Trigonal RuNi3Rh3Al from first principles

This crystal was derived from IrNi3Cu3Al (R3m; itself made from Cu3Al by substitution) by replacing Ir by Ru, then replacing Cu by Rh.

VASP relaxed the cell in r2SCAN, with PBE PAW potentials (Al, Ni, Ru_pv, Rh_pv), a 500 eV cutoff, Gaussian smearing of 0.1 eV. That geometry also served for RPA@r2SCAN (VASP). A copy was also relaxed with the machine-learned potential SevenNet-0.

Computing times, on virtual CPUs of a shared Intel Xeon server
Method | k-points | One run
r2SCAN (VASP) | 11×11×11 | not given
r2SCAN (GPAW) | 11×11×11 | 42 min on 8 CPUs
RPA@r2SCAN (VASP) | n/a | not given
SevenNet-0 | n/a | under 1 s on 1 CPU
One run is the wall time to compute the 8-atom cell from scratch, at fixed geometry with those k-points, plus any analysis of its bands, orbitals and charges, which differs between methods. The RPA's time for a cell covers about twenty starts of its program, on the primitive cell and several k-meshes, which count as one run.

A machine-learned potential finds that this structure, once disturbed, distorts and gains at least 99 meV per atom. The properties listed below are for a state with no moment on Ni. The RPA's numerical error is about 5 meV per atom in a crystal with a clear gap and 15 in one without, or at times three times that, so it doesn't resolve smaller differences. Its formation energies count from magnetic elements whose own energies can be 0.1 to 0.2 eV per atom off. The density of states is a broadened average over interpolated bands, and can be 20% or more from the value at the Fermi level itself.

data_RuNi3Rh3Al
_symmetry_space_group_name_H-M 'R3m'
_symmetry_Int_Tables_number 160
_cell_length_a 4.127
_cell_length_b 4.127
_cell_length_c 20.36
_cell_angle_alpha 90
_cell_angle_beta 90
_cell_angle_gamma 120
loop_
_atom_site_label
_atom_site_fract_x
_atom_site_fract_y
_atom_site_fract_z
Al1 0 0 0.4921
Ni1 0 0 0.2531
Ni2 0 0 0.1343
Ni3 0 0 0.3741
Rh1 0 0 0.6148
Rh2 0 0 0.8775
Rh3 0 0 0.7451
Ru1 0 0 0.0092

At 0 K, SevenNet-0 finds almost no stiffness against one strain.

Method | Formation energy (eV/atom) | Volume per atom (Å³) | Density of states at E_F (states/eV per atom)
r2SCAN | −0.083 | 12.51 | 1.25
RPA@r2SCAN | −0.090 | n/a | n/a
SevenNet-0 | −0.168 | 12.81 | n/a

It has no band gap in r2SCAN, and the states at the Fermi level are mainly Rh d and Ni d.